Crystal record: Ta2IrCo5 (Amm2)

The starting structure is that of TaCo3 (P6_3/mmc), with 1/6 of the Co replaced by Ir in one ordered arrangement.

Method
PBEsol: plane-wave DFT (VASP), gave the structure
MACE-MPA-0: machine-learned potential, relaxed for itself
r2SCAN: meta-GGA DFT (GPAW), at the PBEsol geometry

Computing times, on virtual CPUs of a shared server
Method | k-points | One run
PBEsol (VASP) | 9×8×8 | not given
r2SCAN (GPAW) | 9×8×8 | 7.5 min on 8 CPUs
MACE-MPA-0 | n/a | under 1 s on 1 CPU
One run is the wall time to compute the 8-atom cell from scratch, at fixed geometry with those k-points, plus any analysis of its bands, orbitals and charges, which differs between methods.

The density of states is a broadened average over interpolated bands, and can be 20% or more from the value at the Fermi level itself. The properties listed below are for a state with no moment on Co.

Structure
Orthorhombic, Amm2 (No. 38), with a = 4.164 Å, b = 5.220 Å, c = 8.949 Å
Co 2a (0, 0, 0.842), 4d (0, 0.242, 0.078), 4e (1/2, 0.264, 0.418)
Ta 2a (0, 0, 0.341), 2b (1/2, 0, 0.666)
Ir 2b (1/2, 0, 0.159)

Stability
At 0 K, PBEsol finds no imaginary vibration at the zone centre.

Properties
Property | PBEsol | MACE-MPA-0 | r2SCAN
Formation energy (eV/atom) | −0.330 | −0.296 | n/a
Volume per atom (Å³) | 12.16 | 12.74 | n/a
Bulk modulus (GPa) | 287 | 258 | n/a
Density of states at E_F (states/eV per atom) | 0.88 | n/a | 0.74
Shear modulus (GPa) | 139 | 105 | n/a
Debye temperature from elasticity (K) | 448 | 393 | n/a
Highest phonon at Γ (cm⁻¹) | 291 | 248 | n/a

It has no band gap in PBEsol, and the states at the Fermi level are mainly Co d.